Relaxed structures: W6Mo

Biaxial strain was applied to W6Mo in the (010) plane. Positive strain is tensile. Indices refer to the conventional cell of the ordered crystal (Fmmm). On the cubic axes of the simpler crystal in which Mo and W aren't told apart, (010) is of the type {110}. The atoms and the rest of the lattice relaxed, so that the only stress is the imposed one.

W6Mo (Fmmm), relaxed in r2SCAN (VASP):
{"group": "Fmmm", "cell": {"a": 3.153, "b": 4.466, "c": 31.252}, "sites": [["Mo", "4a", 0, 0, 0], ["W", "8i", 0, 0, 0.1428], ["W", "8i", 0, 0, 0.2857], ["W", "8i", 0, 0, 0.4285]]}

W6Mo (Fmmm), relaxed in PBE (SIESTA):
{"group": "Fmmm", "cell": {"a": 3.184, "b": 4.508, "c": 31.554}, "sites": [["Mo", "4a", 0, 0, 0], ["W", "8i", 0, 0, 0.1426], ["W", "8i", 0, 0, 0.2857], ["W", "8i", 0, 0, 0.4289]]}

W6Mo (Fmmm), -2% biaxial strain in the (010) plane, relaxed in PBEsol (VASP):
{"group": "Fmmm", "cell": {"a": 3.087, "b": 4.536, "c": 30.611}, "sites": [["Mo", "4a", 0, 0, 0], ["W", "8i", 0, 0, 0.1425], ["W", "8i", 0, 0, 0.2858], ["W", "8i", 0, 0, 0.429]]}

W6Mo (Fmmm), -2% biaxial strain in the (010) plane, relaxed in r2SCAN (VASP):
{"group": "Fmmm", "cell": {"a": 3.09, "b": 4.542, "c": 30.627}, "sites": [["Mo", "4a", 0, 0, 0], ["W", "8i", 0, 0, 0.1428], ["W", "8i", 0, 0, 0.2857], ["W", "8i", 0, 0, 0.4286]]}

W6Mo (Fmmm), -2% biaxial strain in the (010) plane, relaxed in PBE (SIESTA):
{"group": "Fmmm", "cell": {"a": 3.12, "b": 4.586, "c": 30.924}, "sites": [["Mo", "4a", 0, 0, 0], ["W", "8i", 0, 0, 0.1425], ["W", "8i", 0, 0, 0.2858], ["W", "8i", 0, 0, 0.429]]}

W6Mo (Fmmm), -1% biaxial strain in the (010) plane, relaxed in PBEsol (VASP):
{"group": "Fmmm", "cell": {"a": 3.119, "b": 4.498, "c": 30.923}, "sites": [["Mo", "4a", 0, 0, 0], ["W", "8i", 0, 0, 0.1426], ["W", "8i", 0, 0, 0.2858], ["W", "8i", 0, 0, 0.4289]]}

W6Mo (Fmmm), -1% biaxial strain in the (010) plane, relaxed in r2SCAN (VASP):
{"group": "Fmmm", "cell": {"a": 3.122, "b": 4.504, "c": 30.94}, "sites": [["Mo", "4a", 0, 0, 0], ["W", "8i", 0, 0, 0.1428], ["W", "8i", 0, 0, 0.2857], ["W", "8i", 0, 0, 0.4285]]}

W6Mo (Fmmm), -1% biaxial strain in the (010) plane, relaxed in PBE (SIESTA):
{"group": "Fmmm", "cell": {"a": 3.152, "b": 4.546, "c": 31.24}, "sites": [["Mo", "4a", 0, 0, 0], ["W", "8i", 0, 0, 0.1426], ["W", "8i", 0, 0, 0.2858], ["W", "8i", 0, 0, 0.429]]}

W6Mo (Fmmm), +1% biaxial strain in the (010) plane, relaxed in PBEsol (VASP):
{"group": "Fmmm", "cell": {"a": 3.182, "b": 4.422, "c": 31.548}, "sites": [["Mo", "4a", 0, 0, 0], ["W", "8i", 0, 0, 0.1427], ["W", "8i", 0, 0, 0.2857], ["W", "8i", 0, 0, 0.4288]]}

W6Mo (Fmmm), +1% biaxial strain in the (010) plane, relaxed in r2SCAN (VASP):
{"group": "Fmmm", "cell": {"a": 3.185, "b": 4.428, "c": 31.565}, "sites": [["Mo", "4a", 0, 0, 0], ["W", "8i", 0, 0, 0.1429], ["W", "8i", 0, 0, 0.2857], ["W", "8i", 0, 0, 0.4284]]}

W6Mo (Fmmm), +1% biaxial strain in the (010) plane, relaxed in PBE (SIESTA):
{"group": "Fmmm", "cell": {"a": 3.216, "b": 4.471, "c": 31.871}, "sites": [["Mo", "4a", 0, 0, 0], ["W", "8i", 0, 0, 0.1427], ["W", "8i", 0, 0, 0.2857], ["W", "8i", 0, 0, 0.4288]]}

W6Mo (Fmmm), +2% biaxial strain in the (010) plane, relaxed in PBEsol (VASP):
{"group": "Fmmm", "cell": {"a": 3.213, "b": 4.384, "c": 31.86}, "sites": [["Mo", "4a", 0, 0, 0], ["W", "8i", 0, 0, 0.1427], ["W", "8i", 0, 0, 0.2857], ["W", "8i", 0, 0, 0.4287]]}

W6Mo (Fmmm), +2% biaxial strain in the (010) plane, relaxed in r2SCAN (VASP):
{"group": "Fmmm", "cell": {"a": 3.216, "b": 4.388, "c": 31.877}, "sites": [["Mo", "4a", 0, 0, 0], ["W", "8i", 0, 0, 0.1429], ["W", "8i", 0, 0, 0.2856], ["W", "8i", 0, 0, 0.4283]]}

W6Mo (Fmmm), +2% biaxial strain in the (010) plane, relaxed in PBE (SIESTA):
{"group": "Fmmm", "cell": {"a": 3.247, "b": 4.432, "c": 32.186}, "sites": [["Mo", "4a", 0, 0, 0], ["W", "8i", 0, 0, 0.1427], ["W", "8i", 0, 0, 0.2857], ["W", "8i", 0, 0, 0.4287]]}

W6Mo (Fmmm), +2% biaxial strain in the (010) plane, other dimensions held, relaxed in PBEsol (VASP):
{"group": "Fmmm", "cell": {"a": 3.213, "b": 4.46, "c": 31.86}, "sites": [["Mo", "4a", 0, 0, 0], ["W", "8i", 0, 0, 0.1427], ["W", "8i", 0, 0, 0.2857], ["W", "8i", 0, 0, 0.4287]]}

W6Mo (Fmmm), +2% biaxial strain in the (010) plane, other dimensions held, relaxed in r2SCAN (VASP):
{"group": "Fmmm", "cell": {"a": 3.216, "b": 4.466, "c": 31.877}, "sites": [["Mo", "4a", 0, 0, 0], ["W", "8i", 0, 0, 0.1429], ["W", "8i", 0, 0, 0.2856], ["W", "8i", 0, 0, 0.4283]]}

W6Mo (Fmmm), +2% biaxial strain in the (010) plane, other dimensions held, relaxed in PBE (SIESTA):
{"group": "Fmmm", "cell": {"a": 3.247, "b": 4.508, "c": 32.186}, "sites": [["Mo", "4a", 0, 0, 0], ["W", "8i", 0, 0, 0.1427], ["W", "8i", 0, 0, 0.2857], ["W", "8i", 0, 0, 0.4287]]}
